Relaxed structures: PdSn6Bi2

One point defect at a time was put into PdSn6Bi2: Sn vacancy (2-fold site); Bi vacancy; Bi interstitial. The perfect cell has 27 atoms. Its lattice was held, and the atoms relaxed.

PdSn6Bi2 (P31m), relaxed in PBEsol:
{"group": "P31m", "cell": {"a": 8.158, "c": 4.165}, "sites": [["Bi", "2b", "1/3", "2/3", 0.4951], ["Pd", "1a", 0, 0, 0.0045], ["Sn", "3c", 0, 0.3579, 0.9985], ["Sn", "3c", 0, 0.7655, 0.5032]]}

PdSn6Bi2 (P31m), relaxed in r2SCAN:
{"group": "P31m", "cell": {"a": 8.194, "c": 4.273}, "sites": [["Bi", "2b", "1/3", "2/3", 0.4912], ["Pd", "1a", 0, 0, 0.0083], ["Sn", "3c", 0, 0.3536, 0.9975], ["Sn", "3c", 0, 0.7683, 0.5056]]}

A neutral Sn vacancy (2-fold site) in PdSn6Bi2 (P31m), 27-atom cell, relaxed in PBEsol:
26
Lattice="-4.079 7.0651 4.1646 -4.079 -7.0651 4.1646 8.1581 0 4.1646" pbc="T T T"
Pd 0.132 0 0.135
Sn -1.837 0 2.119
Sn 1.03 -1.703 2.164
Sn 1.03 1.703 2.164
Pd 0.07 0 4.212
Sn 3.038 0 4.167
Sn -1.464 -2.503 4.26
Sn -1.464 2.503 4.26
Bi 0.089 -4.742 6.205
Bi -4.378 -2.402 6.178
Bi 4.125 -2.345 6.236
Sn 1.022 -1.687 6.212
Sn 1.022 1.687 6.212
Bi 4.125 2.345 6.236
Bi -4.378 2.402 6.178
Bi 0.089 4.742 6.205
Sn -1.963 0 6.295
Pd 0.11 0 8.208
Sn 2.602 -4.699 8.291
Sn -1.451 -2.462 8.291
Sn -5.203 0 8.333
Sn 2.95 0 8.309
Sn -1.451 2.462 8.291
Sn 2.602 4.699 8.291
Sn 0.732 -1.572 10.4
Sn 0.732 1.572 10.4

A neutral Sn vacancy (2-fold site) in PdSn6Bi2 (P31m), 27-atom cell, relaxed in r2SCAN:
26
Lattice="-4.097 7.0961 4.2734 -4.097 -7.0961 4.2734 8.1939 0 4.2734" pbc="T T T"
Pd 0.175 0 0.126
Sn 1.083 -1.712 2.168
Sn -1.729 0 2.182
Sn 1.083 1.712 2.168
Sn 3.115 0 4.247
Pd 0.251 0 4.261
Sn -1.388 -2.414 4.372
Sn -1.388 2.414 4.372
Bi -4.675 -2.438 6.343
Bi -4.675 2.438 6.343
Bi 0.132 -4.757 6.379
Sn 1.032 -1.663 6.357
Sn 1.032 1.663 6.357
Bi 0.132 4.757 6.379
Bi 4.126 -2.215 6.467
Sn -1.936 0 6.453
Bi 4.126 2.215 6.467
Pd 0.165 0 8.389
Sn 2.593 -4.757 8.539
Sn -1.428 -2.407 8.5
Sn -1.428 2.407 8.5
Sn 2.593 4.757 8.539
Sn -5.187 0 8.582
Sn 2.956 0 8.569
Sn 0.58 -1.576 10.667
Sn 0.58 1.576 10.667

A neutral Bi vacancy in PdSn6Bi2 (P31m), 27-atom cell, relaxed in PBEsol:
{"group": "R3", "cell": {"a": 14.13, "c": 12.494}, "sites": [["Bi", "3a", 0, 0, 0.4921], ["Bi", "3a", 0, 0, 0.8318], ["Bi", "9b", 0.0004, 0.3361, 0.8314], ["Pd", "9b", 0.0007, 0.6683, 0.3348], ["Sn", "9b", 0.07, 0.8312, 0.1652], ["Sn", "9b", 0.0754, 0.5899, 0.1702], ["Sn", "9b", 0.0776, 0.8226, 0.8336], ["Sn", "9b", 0.2087, 0.094, 0.0045], ["Sn", "9b", 0.2125, 0.4479, 0.3305], ["Sn", "9b", 0.2155, 0.4508, 0.9996]]}

A neutral Bi vacancy in PdSn6Bi2 (P31m), 27-atom cell, relaxed in r2SCAN:
{"group": "R3", "cell": {"a": 14.192, "c": 12.82}, "sites": [["Bi", "3a", 0, 0, 0.4684], ["Bi", "3a", 0, 0, 0.8265], ["Bi", "9b", 0.0109, 0.3176, 0.1852], ["Pd", "9b", 0.0005, 0.6722, 0.998], ["Sn", "9b", 0.0573, 0.8248, 0.1668], ["Sn", "9b", 0.0617, 0.578, 0.1662], ["Sn", "9b", 0.0796, 0.5869, 0.4962], ["Sn", "9b", 0.2083, 0.0938, 0.0015], ["Sn", "9b", 0.2125, 0.1097, 0.6529], ["Sn", "9b", 0.2132, 0.4406, 0.0126]]}
